Relaxed structures: SiC

In SiC, one C atom in 16 was replaced by N, P or Ge. All runs used one cell of 32 atoms, in which the atoms and the lattice relaxed.

N substituting for C in SiC (F-43m), 1 in 16, relaxed in PBEsol (Quantum ESPRESSO):
{"group": "I-43m", "cell": {"a": 8.688}, "sites": [["C", "6b", 0, 0, 0.5], ["C", "24g", 0.0005, 0.2488, 0.7512], ["N", "2a", 0, 0, 0], ["Si", "8c", 0.1266, 0.1266, 0.1266], ["Si", "24g", 0.1248, 0.3746, 0.3746]]}

P substituting for C in SiC (F-43m), 1 in 16, spin-polarized, relaxed in PBEsol (Quantum ESPRESSO):
{"group": "I-43m", "cell": {"a": 8.811}, "sites": [["C", "6b", 0, 0, 0.5], ["C", "24g", 0.0002, 0.2536, 0.7464], ["P", "2a", 0, 0, 0], ["Si", "8c", 0.1421, 0.1421, 0.1421], ["Si", "24g", 0.1229, 0.1229, 0.6247]]}

Ge substituting for C in SiC (F-43m), 1 in 16, relaxed in PBEsol (Quantum ESPRESSO):
{"group": "I-43m", "cell": {"a": 8.855}, "sites": [["C", "6b", 0, 0, 0.5], ["C", "24g", 0.0004, 0.2555, 0.2555], ["Ge", "2a", 0, 0, 0], ["Si", "8c", 0.1429, 0.1429, 0.1429], ["Si", "24g", 0.1223, 0.1223, 0.6243]]}
